Relaxed structures: Nb5C2N3

Biaxial strain was applied to Nb5C2N3 in the (0001) plane. Positive strain is tensile. Indices refer to the conventional cell of the ordered crystal (R-3m). On the cubic axes of the simpler crystal in which C and N aren't told apart, (0001) is of the type {111}. The atoms and the rest of the lattice relaxed, so that the only stress is the imposed one.

Nb5C2N3 (R-3m), -1.2% biaxial strain in the (0001) plane, relaxed in PBEsol (VASP):
{"group": "R-3m", "cell": {"a": 3.075, "c": 38.83}, "sites": [["C", "6c", 0, 0, 0.4003], ["N", "3a", 0, 0, 0], ["N", "6c", 0, 0, 0.1999], ["Nb", "3b", 0, 0, 0.5], ["Nb", "6c", 0, 0, 0.0986], ["Nb", "6c", 0, 0, 0.2982]]}

Nb5C2N3 (R-3m), +1.2% biaxial strain in the (0001) plane, relaxed in PBEsol (VASP):
{"group": "R-3m", "cell": {"a": 3.15, "c": 37.907}, "sites": [["C", "6c", 0, 0, 0.4004], ["N", "3a", 0, 0, 0], ["N", "6c", 0, 0, 0.1995], ["Nb", "3b", 0, 0, 0.5], ["Nb", "6c", 0, 0, 0.099], ["Nb", "6c", 0, 0, 0.2983]]}

Nb5C2N3 (R-3m), +2.4% biaxial strain in the (0001) plane, relaxed in PBEsol (VASP):
{"group": "R-3m", "cell": {"a": 3.187, "c": 37.488}, "sites": [["C", "6c", 0, 0, 0.4004], ["N", "3a", 0, 0, 0], ["N", "6c", 0, 0, 0.1993], ["Nb", "3b", 0, 0, 0.5], ["Nb", "6c", 0, 0, 0.0992], ["Nb", "6c", 0, 0, 0.2984]]}

Nb5C2N3 (R-3m), +2.4% biaxial strain in the (0001) plane, other dimensions held, relaxed in PBEsol (VASP):
{"group": "R-3m", "cell": {"a": 3.187, "c": 38.373}, "sites": [["C", "6c", 0, 0, 0.4004], ["N", "3a", 0, 0, 0], ["N", "6c", 0, 0, 0.1994], ["Nb", "3b", 0, 0, 0.5], ["Nb", "6c", 0, 0, 0.0987], ["Nb", "6c", 0, 0, 0.2981]]}
